RbTlGe2Cl6 (R3)

This crystal was derived from KTlPb2Cl6 (R3) by replacing K by Rb, then replacing Pb by Ge.

Our DFT code relaxed the cell in PBEsol, with our DFT code's soft PAW datasets, plane waves to 420 eV, Gaussian smearing of 0.02 eV. That geometry also served for the hybrid DD-RSH-CAM+SOC (our DFT code). A copy was also relaxed with the hybrid HSE06 (our DFT code).

Computing times, on virtual CPUs of a shared AMD EPYC server
Method | k-points | One run
PBEsol (our DFT code) | 4×4×4 | 25 s on 1 CPU
r2SCAN (our DFT code) | 4×4×4 | 21 s on 1 CPU
mTASK (VASP) | 4×4×4 | not given
DD-RSH-CAM+SOC (our DFT code) | 2×2×2 | 1.9 min on 2 CPUs
HSE06 (our DFT code) | 2×2×2 | 40 s on 1 CPU
One run is the wall time to compute the 10-atom cell from scratch, at fixed geometry with those k-points, plus any analysis of its bands, orbitals and charges, which differs between methods. One run of DD-RSH-CAM+SOC (our DFT code) leaves out the run for its permittivity. Semilocal runs correct the energies, forces and stresses of HSE06 (our DFT code) for a coarse k-mesh, and a single run's time leaves them out.

DD-RSH-CAM is a range-separated dielectric-dependent hybrid on PBE, with full exact exchange at short range and a share 1/ε∞ at long range. Its range is here the published mean, and isn't fitted. By the cell's electronic permittivity in r2SCAN, 1/ε∞ is 24.2%. The HSE06 k-mesh is coarse, which can put its gap about 0.05 eV off.

{"space_group": "R3 (No. 146, hexagonal axes)", "abc_angstrom": [7.52, 7.52, 17.709], "angles": [90, 90, 120], "sites": [["Cl", "9b", 0.0346, 0.4545, 0.0368], ["Cl", "9b", 0.3653, 0.2538, 0.2022], ["Rb", "3a", 0, 0, 0.0321], ["Tl", "3a", 0, 0, 0.5137], ["Ge", "3a", 0, 0, 0.7947], ["Ge", "3a", 0, 0, 0.2933]]}

Rb has 6 Cl at 3.30 to 3.53 Å; Tl has 6 Cl at 3.24 to 3.26 Å; Ge has 6 Cl at 2.42 to 2.93 Å.

At 0 K, PBEsol finds no imaginary vibration at the zone centre, though the machine-learned potential PET-OMAD-S finds a vibration that is very soft or unstable.

Property | PBEsol | HSE06 | DD-RSH-CAM+SOC
Band gap (eV) | 1.97 | 4.34 | 3.46
Formation energy (eV/atom) | −1.143 | −1.171 | n/a
Volume per atom (Å³) | 28.91 | 34.91 | n/a
Mean static permittivity | 17.4 | n/a | n/a
Bulk modulus (GPa) | 9 | 3 | n/a
Harmonic-mean electron mass (m_e) | 0.498 | n/a | n/a

In PBEsol the gap is direct; the valence edge is mainly Cl p, Ge s and Ge p; the conduction edge is mainly Ge p. r2SCAN in our DFT code disagrees on the mean static permittivity, giving 10.0. LDA in the program GPAW disagrees on the volume per atom, giving 25.85 Å³.